Relaxed structures: Nb3Ge

In Nb3Ge, one Ge atom in 8 was replaced by Na or Rh. All runs used one cell of 32 atoms, in which the atoms and the lattice relaxed.

Na substituting for Ge in Nb3Ge (Pm-3n), 1 in 8, relaxed in r2SCAN:
{"group": "Im-3", "cell": {"a": 10.338}, "sites": [["Ge", "6b", 0, 0, 0.5], ["Ge", "8c", 0.25, 0.25, 0.25], ["Na", "2a", 0, 0, 0], ["Nb", "24g", 0, 0.1248, 0.2604], ["Nb", "24g", 0, 0.3749, 0.2481]]}

Na substituting for Ge in Nb3Ge (Pm-3n), 1 in 8, relaxed in PBEsol:
{"group": "Im-3", "cell": {"a": 10.254}, "sites": [["Ge", "6b", 0, 0, 0.5], ["Ge", "8c", 0.25, 0.25, 0.25], ["Na", "2a", 0, 0, 0], ["Nb", "24g", 0, 0.1256, 0.2599], ["Nb", "24g", 0, 0.3742, 0.2484]]}

Na substituting for Ge in Nb3Ge (Pm-3n), 1 in 8, relaxed in r2SCAN+SOC:
{"group": "Im-3", "cell": {"a": 10.338}, "sites": [["Ge", "6b", 0, 0, 0.5], ["Ge", "8c", 0.25, 0.25, 0.25], ["Na", "2a", 0, 0, 0], ["Nb", "24g", 0, 0.1249, 0.2603], ["Nb", "24g", 0, 0.3748, 0.2482]]}

Na substituting for Ge in Nb3Ge (Pm-3n), 1 in 8, relaxed in HSE06:
{"group": "Im-3", "cell": {"a": 10.302}, "sites": [["Ge", "6b", 0, 0, 0.5], ["Ge", "8c", 0.25, 0.25, 0.25], ["Na", "2a", 0, 0, 0], ["Nb", "24g", 0, 0.1238, 0.2617], ["Nb", "24g", 0, 0.375, 0.2477]]}

Rh substituting for Ge in Nb3Ge (Pm-3n), 1 in 8, relaxed in r2SCAN:
{"group": "Im-3", "cell": {"a": 10.291}, "sites": [["Ge", "6b", 0, 0, 0.5], ["Ge", "8c", 0.25, 0.25, 0.25], ["Nb", "24g", 0, 0.1233, 0.2524], ["Nb", "24g", 0, 0.3737, 0.2469], ["Rh", "2a", 0, 0, 0]]}

Rh substituting for Ge in Nb3Ge (Pm-3n), 1 in 8, relaxed in PBEsol:
{"group": "Im-3", "cell": {"a": 10.208}, "sites": [["Ge", "6b", 0, 0, 0.5], ["Ge", "8c", 0.25, 0.25, 0.25], ["Nb", "24g", 0, 0.1239, 0.2516], ["Nb", "24g", 0, 0.3737, 0.2473], ["Rh", "2a", 0, 0, 0]]}

Rh substituting for Ge in Nb3Ge (Pm-3n), 1 in 8, relaxed in r2SCAN+SOC:
{"group": "Im-3", "cell": {"a": 10.291}, "sites": [["Ge", "6b", 0, 0, 0.5], ["Ge", "8c", 0.25, 0.25, 0.25], ["Nb", "24g", 0, 0.1234, 0.2524], ["Nb", "24g", 0, 0.3737, 0.2468], ["Rh", "2a", 0, 0, 0]]}

Rh substituting for Ge in Nb3Ge (Pm-3n), 1 in 8, relaxed in HSE06:
{"group": "Im-3", "cell": {"a": 10.254}, "sites": [["Ge", "6b", 0, 0, 0.5], ["Ge", "8c", 0.25, 0.25, 0.25], ["Nb", "24g", 0, 0.1226, 0.2535], ["Nb", "24g", 0, 0.3735, 0.2459], ["Rh", "2a", 0, 0, 0]]}
